Relaxed structures: V6GeSi

A uniaxial stress strained V6GeSi along [001]. Positive strain is tensile. The atoms and the rest of the lattice relaxed, so that the only stress is the imposed one.

V6GeSi (Pm-3), -1% uniaxial strain along [001], relaxed in PBE (VASP):
{"group": "Pmmm", "cell": {"a": 4.685, "b": 4.749, "c": 4.749}, "sites": [["Ge", "1h", 0.5, 0.5, 0.5], ["Si", "1a", 0, 0, 0], ["V", "2k", 0.2436, 0.5, 0], ["V", "2n", 0, 0.2414, 0.5], ["V", "2s", 0.5, 0, 0.2457]]}

V6GeSi (Pm-3), -0.5% uniaxial strain along [001], relaxed in PBE (VASP):
{"group": "Pmmm", "cell": {"a": 4.709, "b": 4.741, "c": 4.741}, "sites": [["Ge", "1h", 0.5, 0.5, 0.5], ["Si", "1a", 0, 0, 0], ["V", "2k", 0.2434, 0.5, 0], ["V", "2n", 0, 0.2422, 0.5], ["V", "2s", 0.5, 0, 0.2445]]}

V6GeSi (Pm-3), +0.5% uniaxial strain along [001], relaxed in PBE (VASP):
{"group": "Pmmm", "cell": {"a": 4.724, "b": 4.725, "c": 4.756}, "sites": [["Ge", "1h", 0.5, 0.5, 0.5], ["Si", "1a", 0, 0, 0], ["V", "2j", 0.2422, 0, 0.5], ["V", "2o", 0.5, 0.2446, 0], ["V", "2r", 0, 0.5, 0.2433]]}

V6GeSi (Pm-3), +1% uniaxial strain along [001], relaxed in PBE (VASP):
{"group": "Pmmm", "cell": {"a": 4.716, "b": 4.717, "c": 4.78}, "sites": [["Ge", "1h", 0.5, 0.5, 0.5], ["Si", "1a", 0, 0, 0], ["V", "2j", 0.2412, 0, 0.5], ["V", "2o", 0.5, 0.246, 0], ["V", "2r", 0, 0.5, 0.2433]]}

V6GeSi (Pm-3), +1% uniaxial strain along [001], other dimensions held, relaxed in PBE (VASP):
{"group": "Pmmm", "cell": {"a": 4.733, "b": 4.733, "c": 4.78}, "sites": [["Ge", "1h", 0.5, 0.5, 0.5], ["Si", "1a", 0, 0, 0], ["V", "2k", 0.2452, 0.5, 0], ["V", "2n", 0, 0.2416, 0.5], ["V", "2s", 0.5, 0, 0.2433]]}
